Relaxed structures: MgCdO2

The crystal structure of MgCdO2 was changed from R-3m to Pmmn or R3m. The composition was held, and the atoms and the lattice relaxed within each structure's symmetry.

MgCdO2 (R-3m), relaxed in SCAN (VASP):
{"group": "R-3m", "cell": {"a": 3.133, "c": 15.715}, "sites": [["Cd", "3b", 0, 0, 0.5], ["Mg", "3a", 0, 0, 0], ["O", "6c", 0, 0, 0.2611]]}

MgCdO2 (Pmmn), relaxed in SCAN (VASP):
{"group": "Pmmn", "origin": 2, "cell": {"a": 3.112, "b": 4.503, "c": 6.403}, "sites": [["Cd", "2a", 0.25, 0.25, 0.3727], ["Mg", "2a", 0.25, 0.25, 0.8866], ["O", "2b", 0.25, 0.75, 0.3437], ["O", "2b", 0.25, 0.75, 0.899]]}

MgCdO2 (R3m), relaxed in SCAN (VASP):
{"group": "R3m", "cell": {"a": 3.365, "c": 17.014}, "sites": [["Cd", "3a", 0, 0, 0.4962], ["Mg", "3a", 0, 0, 0.9998], ["O", "3a", 0, 0, 0.367], ["O", "3a", 0, 0, 0.886]]}
